Monoclinic CdHgVO4 from first principles

CdHgVO4 was derived from Zn2VO4 (C2/m) by replacing Zn by Mg, then replacing 50% of the Mg by Cd in an ordered pattern, then replacing Mg by Hg.

How was it computed?
We optimised the atoms and lattice with plane-wave r2SCAN in our DFT code, keeping the symmetry. For comparison we relaxed it with the hybrid HSE06 (our DFT code) and PBEsol (our DFT code).

Computing times, on virtual CPUs of a shared AMD EPYC server
Method | k-points | One run
r2SCAN (our DFT code) | 12×8×12 | 2.3 min on 4 CPUs
PBEsol (our DFT code) | 12×8×12 | 1.9 min on 2 CPUs
r2SCAN+D3(BJ) (our DFT code) | 12×8×12 | 2 min on 2 CPUs
mTASK (VASP) | 12×8×12 | not given
HSE06 (our DFT code) | 11×8×11 | 1.9 min on 16 CPUs
PBEsol+DMFT (w2dynamics) | 12×6×12 | not given
One run is the wall time to compute the 7-atom cell from scratch, at fixed geometry with those k-points, plus any analysis of its bands, orbitals and charges, which differs between methods. DMFT's k-points and times are for primitive cells, which can have fewer atoms, and one run covers its bands and all the iterations of its loop.

An atom moved by 0.9 Å as the cell relaxed, so its bonds may not be those that it was built with. Spin-orbit coupling is left out of the properties listed below, though the crystal holds Hg. Bulk CdHgVO4 was computed with parallel spins. At its relaxed geometry under PBEsol, the lower of two antiparallel starts ends within 15 meV per magnetic atom, so the true order is left open.

Where are the atoms?
The crystal is monoclinic (Cm). Its primitive cell in POSCAR format:
CdHgVO4
1.0
0 3.1259 0
-1.9752 0 5.1448
5.9773 -1.563 -0.1486
O V Cd Hg
4 1 1 1
Direct
0.1478 0.2294 0.2955
0.8405 0.6814 0.681
0.4397 0.1391 0.8795
0.5313 0.7937 0.0627
0.0039 0.0174 0.0078
0.3523 0.4085 0.7046
0.6845 0.7306 0.369

What does the calculation predict?
Property | r2SCAN | HSE06 | PBEsol
Band gap (eV) | 0.73 | 2.60 | 0.00
Formation energy (eV/atom) | −1.563 | −1.472 | −1.390
Spin moment per atom (μB) | 0.14 | 0.14 | 0.14
Volume per atom (Å³) | 13.60 | 13.74 | 13.37

In r2SCAN the valence edge is mainly V d and O p. Local-orbital LDA in the program SIESTA has no result, as it relaxes the crystal to another structure. Dynamical mean-field theory (PBEsol+DMFT in w2dynamics; U = 5.8 eV and J = 0.64 eV on V d; a static U of 8 eV on O p) describes the paramagnet at 600 K. Such results depend on U and J, and a gap is typically 0.6 eV off. The paramagnet is an insulator, whose states are 86% V d just below the gap and 73% just above. It has a gap of about 1.0 eV and unscreened d moments of up to 1.0 μB.

What is known of its stability?
At 0 K, r2SCAN finds no imaginary vibration at the zone centre.